I4BrCl (P1)

I4BrCl was derived from I2Br (P1) by replacing 50% of the Br by Cl in an ordered pattern.

The geometry is from r2SCAN+D3(BJ) (our DFT code, 500 eV cutoff). Values from the hybrid HSE06+D3(BJ) (our DFT code) and rVV10 (our DFT code) follow a separate relaxation.

Computing times, on virtual CPUs of a shared AMD EPYC server
Method | k-points | One run
r2SCAN+D3(BJ) (our DFT code) | 4×4×3 | 2.3 min on 2 CPUs
r2SCAN+D3(BJ) (VASP) | 4×4×3 | not given
rVV10 (our DFT code) | 4×4×3 | 2.1 min on 1 CPU
r2SCAN (VASP) | 4×4×3 | not given
DD-r2SCANH (VASP) | 2×2×2 | not given
HSE06+D3(BJ) (our DFT code) | 2×2×2 | 46 s on 2 CPUs
One run is the wall time to compute the 12-atom cell from scratch, at fixed geometry with those k-points, plus any analysis of its bands, orbitals and charges, which differs between methods. One run of DD-r2SCANH (VASP) leaves out the run for its permittivity. Semilocal runs correct the energies, forces and stresses of HSE06+D3(BJ) (our DFT code) for a coarse k-mesh, and a single run's time leaves them out.

Spin-orbit coupling is left out of the properties listed below, though the crystal holds I. The formation energy's elemental references include the Br2 molecule and the I2 molecule. HSE06+D3(BJ) (our DFT code): In tests on layered crystals, this functional made a layer's own lattice about 1% too small, and put the layers about 3% too close. The HSE06+D3(BJ) k-mesh is coarse, which can put its gap about 0.05 eV off.

The crystal is triclinic (P1). Its primitive cell in POSCAR format:
I4BrCl
1.0
-4.4201 5.6831 0.5168
-4.8023 -5.5629 -0.5088
0.973 -2.6738 9.2054
Br Cl I
2 2 8
Direct
0.0965 0.697 0.171
0.0607 0.2763 0.4474
0.5988 0.2108 0.1583
0.5739 0.7811 0.4579
0.0126 0.996 0.9944
0.5149 0.4949 0.9923
0.6452 0.2773 0.5947
0.1391 0.7764 0.599
0.3353 0.2406 0.3305
0.8232 0.7397 0.3376
0.4574 0.8328 0.8364
0.9575 0.3351 0.8369

Method | Band gap (eV) | Formation energy (eV/atom) | Volume per atom (Å³) | Bulk modulus (GPa)
r2SCAN+D3(BJ) | 1.64 | −0.383 | 40.85 | n/a
HSE06+D3(BJ) | 2.36 | −0.433 | 38.60 | 10
rVV10 | 1.18 | −0.499 | 39.53 | 12

In r2SCAN+D3(BJ) the gap is nearly direct in this ordered cell; the valence edge is mainly I p; the conduction edge is mainly I p. Local-orbital PBEsol+D3(BJ) in the program SIESTA disagrees on the formation energy, giving −0.682 eV/atom. The machine-learned potential PET-OMAD-S+D3(BJ) disagrees on the volume per atom, giving 34.99 Å³. BEEF-vdW in the program VASP has no result, as it relaxes the crystal to another structure.

At 0 K, r2SCAN+D3(BJ) finds no imaginary vibration at the zone centre.